Relaxed structures: PtNiCu2Al4

In PtNiCu2Al4, a fraction x of the Ni atoms was replaced by Co. Every composition used one cell of 16 atoms with 2 of these sites, and the atoms and the lattice relaxed.

PtNiCu2Al4 (Pmm2), relaxed in PBE (VASP):
{"group": "Pmm2", "cell": {"a": 3.023, "b": 4.215, "c": 8.441}, "sites": [["Al", "1c", 0.5, 0, 0.2489], ["Al", "1c", 0.5, 0, 0.7598], ["Al", "1d", 0.5, 0.5, 0.0046], ["Al", "1d", 0.5, 0.5, 0.4831], ["Cu", "1a", 0, 0, 0.0044], ["Cu", "1b", 0, 0.5, 0.7529], ["Ni", "1b", 0, 0.5, 0.2372], ["Pt", "1a", 0, 0, 0.5091]]}

PtNiCu2Al4 (Pmm2), relaxed in revPBE (SIESTA):
{"group": "Pmm2", "cell": {"a": 3.073, "b": 4.2, "c": 8.395}, "sites": [["Al", "1c", 0.5, 0, 0.2481], ["Al", "1c", 0.5, 0, 0.7583], ["Al", "1d", 0.5, 0.5, 0.0055], ["Al", "1d", 0.5, 0.5, 0.4853], ["Cu", "1a", 0, 0, 0.003], ["Cu", "1b", 0, 0.5, 0.7539], ["Ni", "1b", 0, 0.5, 0.2392], ["Pt", "1a", 0, 0, 0.5067]]}

Pt2CoNiCu4Al8 (Fmm2), relaxed in revPBE (SIESTA):
{"group": "Fmm2", "cell": {"a": 6.265, "b": 8.303, "c": 16.603}, "sites": [["Al", "8b", 0.25, 0.25, 0.1262], ["Al", "8b", 0.25, 0.25, 0.3712], ["Al", "8d", 0.2477, 0, 0.7464], ["Al", "8d", 0.2495, 0, 0.5078], ["Co", "4a", 0, 0, 0.6286], ["Cu", "4a", 0, 0, 0.372], ["Cu", "4a", 0, 0, 0.8743], ["Cu", "8c", 0, 0.2498, 0.7487], ["Ni", "4a", 0, 0, 0.1296], ["Pt", "8c", 0, 0.2494, 0.4975]]}

PtCoCu2Al4 (Pmm2), relaxed in PBE (VASP):
{"group": "Pmm2", "cell": {"a": 3.219, "b": 4.066, "c": 8.132}, "sites": [["Al", "1a", 0, 0, 0.2471], ["Al", "1a", 0, 0, 0.7569], ["Al", "1b", 0, 0.5, 0.0084], ["Al", "1b", 0, 0.5, 0.4838], ["Co", "1d", 0.5, 0.5, 0.2447], ["Cu", "1c", 0.5, 0, 0.0045], ["Cu", "1d", 0.5, 0.5, 0.7524], ["Pt", "1c", 0.5, 0, 0.5022]]}

PtCoCu2Al4 (Pmm2), relaxed in revPBE (SIESTA):
{"group": "Pmm2", "cell": {"a": 3.178, "b": 4.112, "c": 8.225}, "sites": [["Al", "1c", 0.5, 0, 0.2472], ["Al", "1c", 0.5, 0, 0.7574], ["Al", "1d", 0.5, 0.5, 0.0082], ["Al", "1d", 0.5, 0.5, 0.4837], ["Co", "1b", 0, 0.5, 0.2441], ["Cu", "1a", 0, 0, 0.0035], ["Cu", "1b", 0, 0.5, 0.7524], ["Pt", "1a", 0, 0, 0.5034]]}
